Relaxed structures from a DFT study of interstitial H in ZrO2 (P42/nmc)

They can include metastable forms and reference structures, such as a clean host or a free molecule. Learned potentials proposed many of the starting structures, and made any amorphous part.

A periodic cell (HO40Zr20, charge +1), relaxed in r2SCAN:
61
Lattice="3.6008 7.2017 -5.2272 3.6008 7.2017 5.2272 7.2017 -3.6008 -5.2272" pbc="T T T"
O 9.867 2.706 -8.089
O 8.104 4.549 -7.631
Zr 6.319 4.518 -6.556
Zr 9.888 4.51 -6.514
O 6.301 2.703 -5.531
O 9.916 2.692 -5.492
O 6.308 6.315 -5.507
O 9.93 6.318 -5.487
O 13.535 9.931 -5.487
O 8.097 0.918 -4.976
O 4.505 4.49 -4.988
O 8.104 4.514 -5.02
O 8.111 8.108 -5.033
O 11.718 8.117 -4.969
Zr 4.508 2.673 -3.954
Zr 8.091 2.731 -3.953
Zr 8.045 6.31 -3.952
Zr 4.458 6.213 -3.871
Zr 11.688 6.335 -3.881
Zr 8.1 9.883 -3.937
Zr 11.693 9.919 -3.938
Zr 8.135 -0.797 -3.838
O 6.325 -0.873 -2.868
O 2.724 2.644 -2.877
O 6.299 2.72 -2.912
O 9.886 2.817 -2.89
O 6.263 6.33 -2.882
O 9.852 6.255 -2.888
O 9.902 9.926 -2.904
O 6.336 9.946 -2.847
O 4.603 0.91 -2.434
O 8.148 0.936 -2.364
O 4.454 4.511 -2.378
O 7.989 4.531 -2.441
O 8.092 8.105 -2.4
O 11.683 8.059 -2.361
O 8.114 11.779 -2.372
O 4.498 8.145 -2.221
Zr 2.901 0.902 -1.371
Zr 9.691 4.504 -1.379
Zr 6.371 0.896 -1.309
Zr 2.656 4.484 -1.288
Zr 6.223 4.503 -1.316
Zr 6.31 8.101 -1.287
Zr 9.876 8.075 -1.319
Zr 6.345 11.714 -1.278
H 0.898 0.975 -0.522
O 6.307 2.702 -0.289
O 6.271 6.292 -0.27
O 9.893 6.288 -0.263
O 6.303 9.915 -0.254
O 2.696 2.691 -0.249
O 4.501 4.485 0.242
O 8.088 4.499 0.192
O 8.099 8.092 0.211
O 4.501 8.109 0.439
O 0.921 0.919 0.504
Zr 4.505 6.258 1.309
Zr 8.142 6.295 1.28
O 6.323 6.404 2.329
O 4.496 8.183 3.261

A periodic cell (HO40Zr20, charge -1), relaxed in r2SCAN:
61
Lattice="3.6008 7.2017 -5.2272 3.6008 7.2017 5.2272 7.2017 -3.6008 -5.2272" pbc="T T T"
O 9.915 2.719 -8.111
O 8.126 4.51 -7.575
Zr 9.926 4.447 -6.541
Zr 6.341 4.49 -6.534
O 10.078 6.24 -5.599
O 6.315 2.7 -5.489
O 9.886 2.659 -5.497
O 6.268 6.301 -5.45
O 13.453 9.941 -5.479
O 8.25 7.934 -5.078
O 8.094 0.819 -4.957
O 8.122 4.503 -4.967
O 4.437 4.505 -4.876
O 11.738 8.088 -4.937
Zr 11.686 6.226 -3.992
Zr 4.483 6.352 -3.959
Zr 8.014 9.672 -4.01
Zr 8.351 -1.013 -3.885
Zr 8.099 2.635 -3.913
Zr 4.472 2.696 -3.887
Zr 8.007 6.239 -3.875
H 6.312 8.432 -3.87
Zr 11.65 9.883 -3.919
O 6.381 -0.877 -2.976
O 9.885 6.284 -2.972
O 2.662 2.698 -2.906
O 6.289 2.737 -2.897
O 9.891 2.793 -2.913
O 9.814 9.957 -2.874
O 6.239 6.2 -2.821
O 6.434 10.324 -2.842
O 4.527 0.94 -2.386
O 8.084 8.082 -2.377
O 4.538 8.154 -2.358
O 8.118 1.034 -2.325
O 4.46 4.434 -2.27
O 8.062 4.512 -2.337
O 11.668 8.159 -2.346
O 8.16 12.058 -2.16
Zr 2.717 0.837 -1.368
Zr 6.332 0.84 -1.352
Zr 9.897 4.49 -1.358
Zr 6.272 4.437 -1.274
Zr 2.662 4.497 -1.322
Zr 6.312 8.019 -1.263
Zr 9.887 8.109 -1.311
Zr 6.315 11.728 -1.251
O 9.714 6.306 -0.392
O 6.306 2.627 -0.266
O 2.751 2.675 -0.328
O 6.304 6.268 -0.252
O 6.272 9.865 -0.297
O 0.754 0.913 0.177
O 4.529 8.018 0.247
O 8.069 8.125 0.243
O 8.033 4.471 0.289
O 4.532 4.434 0.366
Zr 8.192 6.293 1.259
Zr 4.543 6.218 1.361
O 6.391 6.38 2.342
O 4.52 8.115 2.853

A periodic cell (HO40Zr20, atomic moments summing to 0.7 μB), relaxed in r2SCAN:
61
Lattice="3.6008 7.2017 -5.2272 3.6008 7.2017 5.2272 7.2017 -3.6008 -5.2272" pbc="T T T"
O 9.913 2.711 -8.115
O 8.108 4.504 -7.577
Zr 6.309 4.495 -6.538
Zr 9.904 4.488 -6.541
O 6.312 2.699 -5.503
O 9.896 2.692 -5.501
O 6.298 6.311 -5.5
O 9.925 6.279 -5.509
O 13.485 9.892 -5.5
O 8.101 0.884 -4.959
O 4.503 4.501 -4.962
O 8.102 4.502 -4.963
O 8.201 8.088 -4.984
O 11.698 8.089 -4.959
Zr 8.114 -0.918 -3.921
Zr 4.495 2.697 -3.917
Zr 8.103 2.689 -3.919
Zr 4.502 6.294 -3.93
Zr 8.103 6.287 -3.922
Zr 11.699 6.283 -3.935
H 6.305 8.13 -3.926
Zr 8.101 9.886 -3.932
Zr 11.704 9.892 -3.933
O 6.311 -0.893 -2.892
O 2.691 2.707 -2.888
O 6.298 2.714 -2.893
O 9.91 2.707 -2.889
O 6.298 6.223 -2.866
O 9.9 6.313 -2.892
O 9.896 9.913 -2.89
O 6.31 10.016 -2.868
O 4.503 0.918 -2.354
O 8.108 4.498 -2.352
O 4.519 8.12 -2.351
O 8.1 0.934 -2.345
O 4.49 4.492 -2.345
O 8.091 8.111 -2.348
O 11.703 8.124 -2.348
O 8.121 11.738 -2.341
Zr 2.705 0.891 -1.333
Zr 6.307 0.891 -1.306
Zr 2.699 4.495 -1.312
Zr 6.305 4.494 -1.318
Zr 9.903 4.493 -1.307
Zr 6.306 8.091 -1.292
Zr 9.905 8.101 -1.311
Zr 6.304 11.699 -1.315
O 2.705 2.681 -0.276
O 6.323 2.701 -0.275
O 6.31 6.296 -0.271
O 9.88 6.31 -0.283
O 6.3 9.894 -0.271
O 0.803 0.897 0.241
O 4.498 4.489 0.267
O 8.107 4.5 0.267
O 4.507 8.083 0.264
O 8.099 8.106 0.265
Zr 4.508 6.283 1.31
Zr 8.113 6.296 1.293
O 6.315 6.317 2.338
O 4.506 8.108 2.874

A periodic cell (HO40Zr20, charge +1), relaxed in r2SCAN:
61
Lattice="3.6008 7.2017 -5.2272 3.6008 7.2017 5.2272 7.2017 -3.6008 -5.2272" pbc="T T T"
O 9.984 2.876 -8.105
O 8.055 4.529 -7.608
H 11.708 5.727 -6.78
Zr 6.242 4.453 -6.599
Zr 9.745 4.416 -6.474
O 9.907 6.296 -5.552
O 9.852 2.64 -5.491
O 6.301 2.685 -5.524
O 6.261 6.234 -5.501
O 13.529 9.876 -5.512
O 4.453 4.41 -5.058
O 8.065 0.901 -5.027
O 8.125 4.492 -4.983
O 8.062 8.08 -5.012
O 11.724 8.095 -4.994
Zr 8.073 -0.875 -3.992
Zr 8.078 2.664 -3.954
Zr 4.485 6.178 -4.045
Zr 11.691 6.267 -3.959
Zr 8.095 9.89 -3.969
Zr 4.484 2.642 -3.935
Zr 8.072 6.317 -3.928
Zr 11.731 9.876 -3.948
O 6.24 -0.797 -2.971
O 6.325 9.956 -2.961
O 2.683 2.743 -2.927
O 6.284 2.697 -2.907
O 9.85 2.735 -2.885
O 9.899 6.341 -2.93
O 6.207 6.5 -2.897
O 9.902 9.929 -2.925
O 4.448 0.946 -2.386
O 8.079 0.884 -2.391
O 4.511 4.52 -2.442
O 8.039 4.598 -2.383
O 8.15 8.115 -2.402
O 11.75 8.194 -2.397
O 8.077 11.727 -2.414
O 4.474 8.536 -2.126
Zr 6.254 0.874 -1.369
Zr 9.969 8.09 -1.357
Zr 6.268 11.658 -1.355
Zr 2.67 0.852 -1.305
Zr 6.274 4.449 -1.312
Zr 2.736 4.452 -1.348
Zr 9.847 4.483 -1.336
Zr 6.453 8.014 -1.305
O 2.676 2.693 -0.324
O 6.3 2.677 -0.3
O 6.306 6.258 -0.274
O 9.921 6.289 -0.33
O 6.21 9.846 -0.335
O 4.493 4.487 0.19
O 8.118 4.474 0.228
O 8.066 8.079 0.202
O 4.423 8.046 0.331
O 0.92 0.874 0.362
Zr 4.463 6.268 1.308
Zr 8.063 6.264 1.286
O 6.271 6.327 2.337
O 4.474 8.127 2.932

A periodic cell (HO40Zr20, charge +1), relaxed in r2SCAN:
61
Lattice="3.6008 7.2017 -5.2272 3.6008 7.2017 5.2272 7.2017 -3.6008 -5.2272" pbc="T T T"
O 9.753 2.764 -8.037
O 7.989 4.658 -7.493
Zr 6.155 4.318 -6.551
Zr 9.813 4.512 -6.505
H 7.465 6.196 -6.324
O 6.682 6.298 -5.741
O 6.265 2.627 -5.465
O 9.887 2.696 -5.458
O 9.834 6.307 -5.47
O 13.468 9.866 -5.424
O 4.641 4.568 -4.964
O 11.664 8.081 -4.971
O 8.075 0.877 -4.949
O 8.122 4.454 -4.89
O 8.138 8.143 -4.915
Zr 8.034 -0.958 -3.927
Zr 4.465 2.684 -3.942
Zr 8.041 2.675 -3.895
Zr 8.078 6.306 -3.877
Zr 11.617 6.292 -3.908
Zr 8.022 9.905 -3.925
Zr 11.601 9.866 -3.946
Zr 4.327 6.296 -3.82
O 6.226 6.303 -2.996
O 6.257 -0.9 -2.87
O 2.643 2.668 -2.89
O 6.235 2.743 -2.862
O 6.23 9.882 -2.872
O 9.84 2.707 -2.832
O 9.852 6.333 -2.841
O 9.842 9.942 -2.847
O 4.383 4.544 -2.36
O 4.424 8.081 -2.361
O 11.64 8.097 -2.352
O 8.017 11.705 -2.365
O 4.457 0.923 -2.333
O 8.038 0.906 -2.346
O 8.044 4.534 -2.302
O 8.052 8.092 -2.324
Zr 2.575 1.024 -1.406
Zr 6.226 0.909 -1.289
Zr 9.811 4.443 -1.289
Zr 2.601 4.53 -1.273
Zr 6.203 4.5 -1.33
Zr 9.847 8.005 -1.281
Zr 6.244 8.115 -1.321
Zr 6.207 11.702 -1.327
O 2.672 2.726 -0.263
O 6.306 2.718 -0.259
O 6.271 6.301 -0.34
O 6.355 9.929 -0.267
O 9.942 6.23 -0.239
O 1.024 0.791 0.233
O 4.473 8.131 0.237
O 4.485 4.5 0.255
O 8.091 4.489 0.309
O 8.101 8.075 0.276
Zr 4.425 6.311 1.28
Zr 8.025 6.287 1.325
O 6.198 6.428 2.249
O 4.386 8.156 2.853

A periodic cell (HO96Zr48, charge +1), relaxed in r2SCAN:
145
Lattice="0 -7.2017 10.4544 7.2017 -10.8025 0 7.2017 10.8025 0" pbc="T T T"
O 4.502 0.904 0.236
O 11.693 0.901 0.234
O 4.499 -6.301 0.271
O 8.103 -6.272 0.282
O 4.494 -2.693 0.271
O 8.095 -2.694 0.273
O 11.708 -2.686 0.273
O 8.096 0.908 0.267
O 4.499 4.504 0.274
O 8.098 4.501 0.3
O 8.099 8.077 0.287
O 0.91 0.911 0.488
Zr 4.495 -4.497 1.311
Zr 8.097 -4.469 1.318
Zr 11.699 -4.493 1.314
Zr 4.485 -0.903 1.313
Zr 8.094 -0.903 1.318
Zr 11.701 -0.901 1.317
Zr 4.492 2.712 1.311
Zr 8.098 2.704 1.335
Zr 11.704 2.711 1.312
Zr 8.098 6.279 1.336
Zr 8.096 -7.993 1.388
Zr 0.893 -0.996 1.376
O 6.289 -0.895 2.343
O 9.902 -0.893 2.345
O 6.29 2.702 2.348
O 9.903 2.701 2.346
O 6.283 -8.064 2.37
O 9.907 -8.064 2.369
O 2.694 -4.493 2.356
O 6.297 -4.497 2.352
O 9.897 -4.497 2.352
O 2.7 -0.91 2.368
O 13.495 -0.909 2.369
O 6.299 6.312 2.356
O 8.095 -9.88 2.943
O 4.486 -6.29 2.879
O 8.095 -6.303 2.89
O 0.894 -2.679 2.898
O 4.495 -2.696 2.883
O 8.096 -2.686 2.88
O 11.697 -2.698 2.884
O 4.487 0.905 2.862
O 8.095 0.9 2.884
O 11.706 0.908 2.862
O 4.507 4.517 2.88
O 8.097 4.5 2.947
Zr 6.298 -9.905 3.933
Zr 2.712 -6.296 3.948
Zr 6.281 -6.295 3.933
Zr 9.912 -6.297 3.931
Zr 2.707 -2.699 3.943
Zr 6.293 -2.686 3.918
Zr 9.898 -2.687 3.919
Zr 13.485 -2.698 3.946
Zr 2.693 0.893 3.931
Zr 6.289 0.903 3.915
Zr 9.901 0.906 3.915
Zr 6.282 4.507 3.95
O 6.299 -11.699 4.975
O 6.289 -8.099 4.97
O 9.901 -8.101 4.969
O 2.691 -4.493 4.971
O 6.289 -4.488 4.96
O 9.906 -4.489 4.961
O 13.5 -4.494 4.973
O 2.69 -0.899 4.975
O 6.295 -0.894 4.957
O 9.9 -0.893 4.957
O 6.301 2.696 4.962
O 9.888 2.697 4.961
O 4.498 -9.902 5.486
O 8.095 -9.902 5.523
O 4.496 -6.297 5.477
O 8.096 -6.294 5.496
O 11.693 -6.298 5.476
O 0.893 -2.699 5.519
O 4.496 -2.688 5.492
O 8.097 -2.692 5.492
O 11.698 -2.688 5.494
O 4.491 0.899 5.486
O 8.095 0.9 5.505
O 8.094 4.506 5.642
Zr 4.522 -8.107 6.519
Zr 8.095 -8.102 6.533
Zr 11.668 -8.111 6.517
Zr 4.523 -4.485 6.518
Zr 8.093 -4.488 6.523
Zr 11.666 -4.486 6.519
Zr 4.496 -0.892 6.542
Zr 8.096 -0.908 6.537
Zr 11.697 -0.89 6.542
Zr 8.094 -11.69 6.553
Zr 0.895 -4.466 6.58
Zr 8.095 2.662 6.556
O 6.292 -11.708 7.585
O 9.9 -11.705 7.583
O 6.312 -8.137 7.577
O 9.878 -8.138 7.577
O 2.715 -8.012 7.572
O 2.729 -4.559 7.578
O 13.464 -4.557 7.58
O 6.316 -4.455 7.573
O 9.873 -4.455 7.572
O 6.299 -0.876 7.577
O 9.893 -0.877 7.576
O 6.271 2.789 7.574
O 8.098 -13.549 8.13
O 4.483 -9.883 8.108
O 8.097 -9.932 8.13
O 4.607 -6.295 8.053
O 8.095 -6.298 8.096
O 11.583 -6.295 8.051
O 4.493 -2.699 8.109
O 8.095 -2.658 8.127
O 11.701 -2.702 8.112
O 4.507 0.921 8.109
O 8.094 0.964 8.123
O 0.894 -6.26 8.461
Zr 6.294 -9.905 9.146
Zr 9.898 -9.902 9.145
Zr 2.901 -6.297 9.106
Zr 13.29 -6.298 9.101
Zr 6.291 -2.692 9.147
Zr 9.897 -2.693 9.146
Zr 6.287 -13.509 9.172
Zr 2.701 -9.895 9.17
Zr 6.352 -6.298 9.176
Zr 9.838 -6.3 9.175
Zr 2.705 -2.703 9.172
Zr 6.288 0.909 9.171
H 0.897 -6.259 9.932
O 6.305 -15.316 10.201
O 6.29 -11.702 10.194
O 9.91 -11.698 10.193
O 2.688 -8.085 10.194
O 6.305 -8.099 10.191
O 9.888 -8.099 10.193
O 13.527 -8.08 10.198
O 2.692 -4.508 10.199
O 6.302 -4.494 10.192
O 9.891 -4.496 10.189
O 6.291 -0.894 10.193
O 9.905 -0.896 10.192

A periodic cell (HO96Zr48, charge -1), relaxed in r2SCAN:
145
Lattice="0 -7.2017 10.4544 7.2017 -10.8025 0 7.2017 10.8025 0" pbc="T T T"
O 4.671 0.79 0.167
O 0.735 0.876 0.192
O 8.115 -6.382 0.271
O 4.469 -6.286 0.268
O 8.146 -2.759 0.277
O 4.507 -2.693 0.258
O 11.683 -2.731 0.27
O 8.116 0.892 0.281
O 11.678 0.873 0.282
O 4.523 4.442 0.315
O 8.107 4.494 0.266
O 8.102 8.116 0.263
Zr 4.401 2.524 1.243
Zr 8.31 -8.227 1.329
Zr 8.109 -4.586 1.302
Zr 11.711 -4.567 1.323
Zr 4.509 -4.502 1.294
Zr 0.925 -0.889 1.285
Zr 4.469 -0.925 1.319
Zr 8.093 -0.944 1.277
Zr 11.717 -0.935 1.292
Zr 8.067 2.692 1.313
Zr 11.761 2.691 1.298
Zr 8.114 6.305 1.286
H 2.707 1.247 1.354
O 6.382 -8.103 2.298
O 2.712 -4.502 2.325
O 6.293 -4.465 2.322
O 9.89 -4.404 2.332
O 6.28 -0.87 2.309
O 9.907 -0.854 2.325
O 13.538 -0.843 2.318
O 6.23 2.739 2.329
O 9.902 2.705 2.324
O 6.346 6.386 2.309
O 9.99 -7.671 2.383
O 2.702 -0.985 2.381
O 8.158 -9.848 2.896
O 4.522 -6.321 2.861
O 8.092 -6.166 2.924
O 0.913 -2.695 2.882
O 4.509 -2.703 2.884
O 8.09 -2.629 2.891
O 11.72 -2.632 2.887
O 4.487 0.919 2.873
O 8.083 0.943 2.886
O 11.722 0.943 2.886
O 8.102 4.503 2.864
O 11.747 -5.998 3
Zr 6.317 -9.889 3.901
Zr 2.712 -6.329 3.89
Zr 6.318 -6.303 3.895
Zr 2.703 -2.718 3.912
Zr 6.306 -2.703 3.916
Zr 9.906 -2.676 3.889
Zr 13.519 -2.708 3.905
Zr 6.302 0.917 3.913
Zr 9.906 0.907 3.882
Zr 6.317 4.505 3.907
Zr 9.921 -6.252 3.958
Zr 2.726 0.862 3.954
O 6.332 -11.696 4.932
O 6.323 -8.093 4.938
O 9.899 -8.113 4.944
O 2.705 -4.528 4.925
O 6.299 -4.507 4.945
O 6.276 -0.889 4.931
O 9.904 -0.884 4.944
O 9.906 2.688 4.945
O 13.525 -4.496 4.952
O 9.896 -4.425 4.983
O 2.715 -0.905 4.966
O 6.286 2.712 4.954
O 4.53 -9.902 5.483
O 8.116 -9.909 5.498
O 4.497 -6.316 5.473
O 8.137 -6.292 5.511
O 11.662 -6.296 5.533
O 0.927 -2.704 5.489
O 4.498 -2.711 5.504
O 8.064 -2.684 5.498
O 11.735 -2.687 5.492
O 4.494 0.896 5.494
O 8.079 0.902 5.487
O 8.108 4.487 5.479
Zr 8.099 -11.707 6.528
Zr 4.513 -8.106 6.514
Zr 8.124 -8.099 6.522
Zr 11.689 -8.102 6.538
Zr 0.9 -4.513 6.508
Zr 4.511 -4.521 6.515
Zr 8.114 -4.485 6.534
Zr 11.697 -4.481 6.534
Zr 4.508 -0.91 6.533
Zr 8.1 -0.895 6.525
Zr 11.705 -0.896 6.516
Zr 8.092 2.698 6.523
O 6.3 -11.704 7.549
O 6.311 -8.104 7.541
O 2.702 -4.516 7.53
O 13.507 -4.525 7.549
O 9.905 -11.737 7.568
O 2.704 -8.111 7.559
O 9.903 -8.146 7.568
O 6.307 -4.524 7.555
O 9.907 -4.483 7.578
O 6.306 -0.9 7.551
O 9.904 -0.883 7.552
O 6.295 2.693 7.556
O 8.093 -13.517 8.099
O 4.507 -9.9 8.106
O 8.111 -9.937 8.106
O 0.904 -6.321 8.083
O 4.501 -6.316 8.074
O 8.135 -6.316 8.102
O 11.677 -6.323 8.114
O 4.511 -2.713 8.12
O 8.102 -2.703 8.11
O 11.703 -2.698 8.101
O 4.496 0.871 8.107
O 8.098 0.903 8.106
Zr 6.297 -13.538 9.145
Zr 2.698 -9.911 9.126
Zr 6.321 -9.94 9.132
Zr 2.703 -6.343 9.094
Zr 6.326 -6.341 9.125
Zr 13.488 -6.32 9.141
Zr 2.696 -2.702 9.12
Zr 6.285 0.874 9.142
Zr 9.903 -9.93 9.167
Zr 9.904 -6.308 9.172
Zr 6.302 -2.736 9.163
Zr 9.904 -2.722 9.152
O 6.155 -15.312 10.125
O 6.433 -8.162 10.137
O 2.74 -4.528 10.108
O 9.917 -11.753 10.181
O 6.311 -11.733 10.174
O 2.683 -8.094 10.191
O 9.891 -8.128 10.175
O 13.449 -8.143 10.161
O 6.338 -4.532 10.159
O 9.903 -4.507 10.177
O 6.304 -0.921 10.169
O 9.891 -0.891 10.158

A periodic cell (HO96Zr48, atomic moments summing to 0.7 μB), relaxed in r2SCAN:
145
Lattice="0 -7.2017 10.4544 7.2017 -10.8025 0 7.2017 10.8025 0" pbc="T T T"
O 4.494 -6.296 0.272
O 8.104 -6.31 0.272
O 4.497 -2.693 0.271
O 8.11 -2.708 0.273
O 11.697 -2.707 0.273
O 0.811 0.898 0.252
O 4.589 0.897 0.252
O 8.104 0.899 0.271
O 11.701 0.899 0.271
O 4.5 4.493 0.272
O 8.108 4.506 0.272
O 8.104 8.108 0.271
Zr 8.102 -8.107 1.309
Zr 4.501 -4.498 1.309
Zr 8.102 -4.507 1.309
Zr 11.704 -4.506 1.309
Zr 0.901 -0.905 1.304
Zr 4.503 -0.904 1.307
Zr 8.103 -0.905 1.304
Zr 11.704 -0.905 1.304
H 2.701 0.919 1.307
Zr 4.502 2.696 1.307
Zr 8.102 2.702 1.304
Zr 11.703 2.702 1.303
Zr 8.103 6.304 1.308
O 6.305 -8.102 2.341
O 2.701 -4.501 2.344
O 6.301 -4.499 2.341
O 9.903 -4.5 2.345
O 6.296 -0.895 2.34
O 9.904 -0.899 2.341
O 13.512 -0.893 2.34
O 6.298 2.699 2.341
O 9.903 2.699 2.341
O 6.304 6.304 2.341
O 9.904 -8.003 2.36
O 2.701 -0.973 2.362
O 8.115 -9.888 2.887
O 4.501 -6.302 2.882
O 8.089 -6.282 2.89
O 0.893 -2.712 2.888
O 4.51 -2.71 2.887
O 8.101 -2.697 2.885
O 11.705 -2.696 2.885
O 4.489 0.908 2.888
O 8.099 0.9 2.884
O 11.707 0.9 2.884
O 4.515 4.522 2.89
O 8.102 4.5 2.882
Zr 6.302 -9.901 3.922
Zr 2.701 -6.304 3.919
Zr 6.299 -6.298 3.922
Zr 9.903 -6.299 3.918
Zr 2.702 -2.704 3.918
Zr 6.303 -2.7 3.922
Zr 9.903 -2.697 3.919
Zr 13.504 -2.7 3.922
Zr 2.702 0.894 3.943
Zr 6.303 0.901 3.922
Zr 9.903 0.901 3.915
Zr 6.305 4.505 3.923
O 6.306 -11.701 4.954
O 6.304 -8.103 4.955
O 9.903 -8.108 4.961
O 2.701 -4.507 4.956
O 6.301 -4.5 4.958
O 9.903 -4.492 4.958
O 13.505 -4.5 4.959
O 2.702 -0.898 4.963
O 6.299 -0.899 4.955
O 9.903 -0.897 4.956
O 6.3 2.7 4.955
O 9.903 2.698 4.954
O 4.504 -9.902 5.496
O 8.104 -9.902 5.499
O 4.502 -6.304 5.497
O 8.106 -6.302 5.499
O 11.699 -6.302 5.498
O 0.904 -2.701 5.499
O 4.498 -2.701 5.5
O 8.1 -2.698 5.498
O 11.706 -2.698 5.499
O 4.5 0.9 5.5
O 8.1 0.901 5.495
O 8.102 4.499 5.497
Zr 8.102 -11.704 6.535
Zr 4.504 -8.102 6.532
Zr 8.104 -8.1 6.536
Zr 11.701 -8.099 6.537
Zr 0.9 -4.503 6.531
Zr 4.502 -4.503 6.532
Zr 8.105 -4.502 6.533
Zr 11.7 -4.502 6.534
Zr 4.501 -0.902 6.535
Zr 8.101 -0.899 6.533
Zr 11.704 -0.9 6.532
Zr 8.1 2.7 6.532
O 6.302 -11.702 7.567
O 9.903 -11.707 7.573
O 2.701 -8.101 7.568
O 6.303 -8.1 7.568
O 9.903 -8.108 7.572
O 2.701 -4.503 7.57
O 6.302 -4.504 7.568
O 9.903 -4.496 7.571
O 13.503 -4.505 7.568
O 6.302 -0.901 7.568
O 9.903 -0.896 7.569
O 6.302 2.702 7.568
O 8.101 -13.505 8.113
O 4.502 -9.901 8.112
O 8.104 -9.907 8.112
O 0.904 -6.302 8.107
O 4.498 -6.302 8.108
O 8.108 -6.302 8.111
O 11.697 -6.303 8.111
O 4.502 -2.703 8.113
O 8.104 -2.698 8.11
O 11.701 -2.698 8.11
O 4.5 0.896 8.112
O 8.102 0.901 8.112
Zr 6.298 -13.502 9.146
Zr 2.702 -9.902 9.143
Zr 6.306 -9.906 9.146
Zr 2.702 -6.303 9.125
Zr 9.903 -6.302 9.148
Zr 2.701 -2.703 9.145
Zr 6.306 -2.7 9.147
Zr 9.903 -2.7 9.149
Zr 6.298 0.896 9.146
Zr 9.903 -9.906 9.152
Zr 6.306 -6.302 9.151
Zr 13.501 -6.302 9.151
O 6.28 -15.292 10.179
O 6.302 -11.704 10.185
O 9.903 -11.712 10.184
O 2.698 -8.09 10.181
O 6.322 -8.116 10.18
O 9.903 -8.104 10.184
O 13.485 -8.116 10.18
O 2.703 -4.516 10.181
O 6.321 -4.491 10.18
O 9.903 -4.501 10.183
O 6.303 -0.902 10.185
O 9.903 -0.895 10.181

A periodic cell (HO40Zr20, charge +1), relaxed in r2SCAN:
61
Lattice="3.6008 7.2017 -5.2272 3.6008 7.2017 5.2272 7.2017 -3.6008 -5.2272" pbc="T T T"
O 9.84 2.678 -8.093
O 8.082 4.506 -7.63
Zr 6.291 4.494 -6.561
Zr 9.875 4.524 -6.513
O 6.359 6.262 -5.561
O 6.297 2.692 -5.518
O 9.916 2.71 -5.483
O 9.91 6.344 -5.481
O 13.676 9.986 -5.482
O 8.094 0.949 -4.982
O 4.488 4.447 -4.988
O 8.12 4.505 -5.008
O 8.051 8.121 -4.986
O 11.78 8.144 -4.98
O 4.928 8.102 -4.721
H 5.725 8.076 -4.156
Zr 4.496 2.619 -3.958
Zr 8.063 2.75 -3.952
Zr 8.055 6.316 -3.958
Zr 8.033 -0.747 -3.867
Zr 4.403 6.146 -3.878
Zr 11.687 6.337 -3.91
Zr 8.072 9.93 -3.946
Zr 11.649 9.917 -3.919
O 6.261 -0.885 -2.864
O 2.7 2.66 -2.917
O 6.281 2.7 -2.892
O 9.847 2.722 -2.867
O 6.253 6.349 -2.926
O 9.861 6.274 -2.882
O 6.284 9.889 -2.906
O 9.882 9.879 -2.894
O 4.516 0.91 -2.392
O 8.095 0.874 -2.361
O 4.468 4.529 -2.383
O 8.02 4.524 -2.421
O 8.082 8.083 -2.367
O 11.675 8.054 -2.363
O 8.084 11.722 -2.373
O 4.451 8.109 -2.263
Zr 2.729 0.915 -1.361
Zr 9.784 4.505 -1.411
Zr 6.283 0.912 -1.323
Zr 2.657 4.523 -1.305
Zr 6.244 4.508 -1.309
Zr 6.269 8.094 -1.32
Zr 9.873 8.065 -1.325
Zr 6.319 11.715 -1.288
O 6.294 2.701 -0.275
O 2.744 2.753 -0.315
O 6.308 6.303 -0.286
O 6.325 9.886 -0.29
O 10.068 6.209 -0.248
O 4.529 4.525 0.248
O 8.104 4.486 0.193
O 8.174 8.036 0.23
O 4.49 8.119 0.337
Zr 4.46 6.309 1.313
Zr 8.063 6.257 1.3
O 6.287 6.334 2.31
O 4.473 8.099 2.994
